Relaxed structures: MnCo2Al

In MnCo2Al, one Mn atom in 8 was replaced by Sn, Sb or Pb. All runs used one cell of 32 atoms, in which the atoms and the lattice relaxed.

Sn substituting for Mn in MnCo2Al (Fm-3m), 1 in 8, spin-polarized, relaxed in PBEsol (our DFT code):
{"group": "Fm-3m", "cell": {"a": 11.335}, "sites": [["Al", "8c", 0.25, 0.25, 0.25], ["Al", "24e", 0, 0, 0.2553], ["Co", "32f", 0.1258, 0.1258, 0.3742], ["Co", "32f", 0.1279, 0.1279, 0.1279], ["Mn", "4b", 0, 0, 0.5], ["Mn", "24d", 0, 0.25, 0.25], ["Sn", "4a", 0, 0, 0]]}

Sn substituting for Mn in MnCo2Al (Fm-3m), 1 in 8, spin-polarized, relaxed in BEEF-vdW (VASP):
{"group": "Fm-3m", "cell": {"a": 11.505}, "sites": [["Al", "8c", 0.25, 0.25, 0.25], ["Al", "24e", 0, 0, 0.2553], ["Co", "32f", 0.1257, 0.1257, 0.3743], ["Co", "32f", 0.1277, 0.1277, 0.1277], ["Mn", "4b", 0, 0, 0.5], ["Mn", "24d", 0, 0.25, 0.25], ["Sn", "4a", 0, 0, 0]]}

Sn substituting for Mn in MnCo2Al (Fm-3m), 1 in 8, spin-polarized, relaxed in r2SCAN (our DFT code):
{"group": "Fm-3m", "cell": {"a": 11.411}, "sites": [["Al", "8c", 0.25, 0.25, 0.25], ["Al", "24e", 0, 0, 0.2553], ["Co", "32f", 0.1256, 0.1256, 0.3744], ["Co", "32f", 0.1274, 0.1274, 0.1274], ["Mn", "4b", 0, 0, 0.5], ["Mn", "24d", 0, 0.25, 0.25], ["Sn", "4a", 0, 0, 0]]}

Sb substituting for Mn in MnCo2Al (Fm-3m), 1 in 8, spin-polarized, relaxed in PBEsol (our DFT code):
{"group": "Fm-3m", "cell": {"a": 11.341}, "sites": [["Al", "8c", 0.25, 0.25, 0.25], ["Al", "24e", 0, 0, 0.2565], ["Co", "32f", 0.1259, 0.1259, 0.3741], ["Co", "32f", 0.1268, 0.1268, 0.1268], ["Mn", "4b", 0, 0, 0.5], ["Mn", "24d", 0, 0.25, 0.25], ["Sb", "4a", 0, 0, 0]]}

Sb substituting for Mn in MnCo2Al (Fm-3m), 1 in 8, spin-polarized, relaxed in BEEF-vdW (VASP):
{"group": "Fm-3m", "cell": {"a": 11.508}, "sites": [["Al", "8c", 0.25, 0.25, 0.25], ["Al", "24e", 0, 0, 0.2566], ["Co", "32f", 0.1258, 0.1258, 0.3742], ["Co", "32f", 0.1265, 0.1265, 0.1265], ["Mn", "4b", 0, 0, 0.5], ["Mn", "24d", 0, 0.25, 0.25], ["Sb", "4a", 0, 0, 0]]}

Sb substituting for Mn in MnCo2Al (Fm-3m), 1 in 8, spin-polarized, relaxed in r2SCAN (our DFT code):
{"group": "Fm-3m", "cell": {"a": 11.412}, "sites": [["Al", "8c", 0.25, 0.25, 0.25], ["Al", "24e", 0, 0, 0.2563], ["Co", "32f", 0.1257, 0.1257, 0.3743], ["Co", "32f", 0.1264, 0.1264, 0.1264], ["Mn", "4b", 0, 0, 0.5], ["Mn", "24d", 0, 0.25, 0.25], ["Sb", "4a", 0, 0, 0]]}

Pb substituting for Mn in MnCo2Al (Fm-3m), 1 in 8, spin-polarized, relaxed in PBEsol (our DFT code):
{"group": "Fm-3m", "cell": {"a": 11.368}, "sites": [["Al", "8c", 0.25, 0.25, 0.25], ["Al", "24e", 0, 0, 0.2569], ["Co", "32f", 0.1259, 0.1259, 0.3741], ["Co", "32f", 0.1293, 0.1293, 0.1293], ["Mn", "4b", 0, 0, 0.5], ["Mn", "24d", 0, 0.25, 0.25], ["Pb", "4a", 0, 0, 0]]}

Pb substituting for Mn in MnCo2Al (Fm-3m), 1 in 8, spin-polarized, relaxed in BEEF-vdW (VASP):
{"group": "Fm-3m", "cell": {"a": 11.542}, "sites": [["Al", "8c", 0.25, 0.25, 0.25], ["Al", "24e", 0, 0, 0.2571], ["Co", "32f", 0.1259, 0.1259, 0.3741], ["Co", "32f", 0.1292, 0.1292, 0.1292], ["Mn", "4b", 0, 0, 0.5], ["Mn", "24d", 0, 0.25, 0.25], ["Pb", "4a", 0, 0, 0]]}

Pb substituting for Mn in MnCo2Al (Fm-3m), 1 in 8, spin-polarized, relaxed in r2SCAN (our DFT code):
{"group": "Fm-3m", "cell": {"a": 11.473}, "sites": [["Al", "8c", 0.25, 0.25, 0.25], ["Al", "24e", 0, 0, 0.2582], ["Co", "32f", 0.1256, 0.1256, 0.3744], ["Co", "32f", 0.1279, 0.1279, 0.1279], ["Mn", "4b", 0, 0, 0.5], ["Mn", "24d", 0, 0.25, 0.25], ["Pb", "4a", 0, 0, 0]]}
